Relaxed structures: TiVAs

Films of TiVAs were cut with (100) or (101) faces. Each has the bulk's composition, and bare surfaces. Indices refer to the conventional cell of the ordered crystal (P4/nmm). The in-plane lattice was held at the bulk's, and all atoms relaxed.

TiVAs (P4/nmm), relaxed in r2SCAN:
{"group": "P4/nmm", "origin": 2, "cell": {"a": 3.583, "c": 6.9}, "sites": [["As", "2c", 0.25, 0.25, 0.2663], ["Ti", "2c", 0.25, 0.25, 0.6421], ["V", "2a", 0.25, 0.75, 0]]}

TiVAs (P4/nmm), relaxed in PBEsol:
{"group": "P4/nmm", "origin": 2, "cell": {"a": 3.549, "c": 6.864}, "sites": [["As", "2c", 0.25, 0.25, 0.2667], ["Ti", "2c", 0.25, 0.25, 0.6429], ["V", "2a", 0.25, 0.75, 0]]}

The (100) surface of TiVAs (P4/nmm), 8.9 Å film, relaxed in r2SCAN:
15
Lattice="3.5826 0 0 0 6.9004 0 0 0 20.0989" pbc="T T F"
As 0 1.834 6.363
V 1.791 6.865 6.548
Ti 0 4.415 6.661
V 0 0.009 8.229
Ti 1.791 2.479 8.227
As 1.791 5.074 8.297
V 1.791 0.028 10.049
As 0 1.849 10.049
Ti 0 4.45 10.049
As 1.791 5.074 11.802
V 0 0.009 11.87
Ti 1.791 2.479 11.872
Ti 0 4.415 13.438
V 1.791 6.865 13.551
As 0 1.834 13.736

The (100) surface of TiVAs (P4/nmm), 8.9 Å film, relaxed in PBEsol:
15
Lattice="3.5494 0 0 0 6.8641 0 0 0 20.0989" pbc="T T F"
As 0 1.816 6.382
V 1.775 6.824 6.577
Ti 0 4.39 6.694
Ti 1.775 2.463 8.249
V 0 0.018 8.251
As 1.775 5.048 8.309
V 1.775 0.031 10.049
As 0 1.847 10.049
Ti 0 4.435 10.049
V 0 0.018 11.848
Ti 1.775 2.463 11.85
As 1.775 5.048 11.79
Ti 0 4.39 13.405
V 1.775 6.824 13.521
As 0 1.816 13.717

The (101) surface of TiVAs (P4/nmm), 9.5 Å film, relaxed in r2SCAN:
18
Lattice="7.775 0 0 0 3.5826 0 0 0 21.7828" pbc="T T F"
Ti 1.393 0 6.808
V 6.114 0 7.232
As 3.711 0 7.586
As 7.696 1.791 7.585
V 5.286 1.791 8.628
Ti 2.256 1.791 8.916
Ti 7.473 0 9.566
V 4.476 0 10.122
As 2.016 0 10.81
As 6.152 1.791 10.973
V 3.692 1.791 11.66
Ti 0.695 1.791 12.217
Ti 5.912 0 12.867
V 2.882 0 13.155
As 0.472 0 14.198
As 4.457 1.791 14.197
V 2.054 1.791 14.551
Ti 6.775 1.791 14.975

The (101) surface of TiVAs (P4/nmm), 9.5 Å film, relaxed in PBEsol:
18
Lattice="7.7275 0 0 0 3.5494 0 0 0 21.7828" pbc="T T F"
Ti 1.326 0 6.804
V 6.143 0 7.114
As 3.703 0 7.555
As 7.675 1.775 7.78
V 5.287 1.775 8.585
Ti 2.292 1.775 8.935
Ti 7.435 0 9.674
V 4.445 0 10.088
As 2.033 0 10.809
As 6.085 1.775 10.974
V 3.673 1.775 11.695
Ti 0.683 1.775 12.108
Ti 5.826 0 12.848
V 2.831 0 13.197
As 0.443 0 14.003
As 4.415 1.775 14.227
V 1.975 1.775 14.669
Ti 6.792 1.775 14.979
